Relaxed structures: Zn2SnGeO6

In Zn2SnGeO6, one Zn atom in 8 (3-fold site) was replaced by Ga or Au. All runs used one cell of 40 atoms, in which the atoms and the lattice relaxed.

Ga substituting for Zn (3-fold site) in Zn2SnGeO6 (R3), 1 in 8, relaxed in LDA (VASP):
{"group": "R3", "cell": {"a": 10.279, "c": 13.657}, "sites": [["Ga", "3a", 0, 0, 0.6428], ["Ge", "3a", 0, 0, 0.1525], ["Ge", "9b", 0.1655, 0.8313, 0.4841], ["O", "9b", 0.0002, 0.3155, 0.4203], ["O", "9b", 0.0179, 0.85, 0.0852], ["O", "9b", 0.0198, 0.1779, 0.5808], ["O", "9b", 0.0247, 0.6886, 0.5772], ["O", "9b", 0.1447, 0.0003, 0.2455], ["O", "9b", 0.1494, 0.6676, 0.0843], ["O", "9b", 0.1587, 0.1456, 0.7509], ["O", "9b", 0.162, 0.4721, 0.5799], ["Sn", "3a", 0, 0, 0.8592], ["Sn", "9b", 0.1669, 0.8329, 0.184], ["Zn", "3a", 0, 0, 0.3661], ["Zn", "9b", 0.167, 0.8312, 0.967], ["Zn", "9b", 0.1672, 0.3367, 0.7006]]}

Au substituting for Zn (3-fold site) in Zn2SnGeO6 (R3), 1 in 8, spin-polarized, relaxed in LDA (VASP):
{"group": "R3", "cell": {"a": 10.315, "c": 13.786}, "sites": [["Au", "3a", 0, 0, 0.6315], ["Ge", "3a", 0, 0, 0.1538], ["Ge", "9b", 0.1654, 0.3336, 0.4867], ["O", "9b", 0.0005, 0.8196, 0.4228], ["O", "9b", 0.0015, 0.6459, 0.2473], ["O", "9b", 0.0167, 0.8508, 0.0862], ["O", "9b", 0.017, 0.3489, 0.0851], ["O", "9b", 0.0225, 0.2053, 0.58], ["O", "9b", 0.1443, 0.0008, 0.2454], ["O", "9b", 0.1679, 0.4812, 0.5784], ["O", "9b", 0.1704, 0.1583, 0.7573], ["Sn", "3a", 0, 0, 0.8482], ["Sn", "9b", 0.0026, 0.5025, 0.8478], ["Zn", "3a", 0, 0, 0.367], ["Zn", "9b", 0, 0.4994, 0.6297], ["Zn", "9b", 0.1683, 0.338, 0.6997]]}
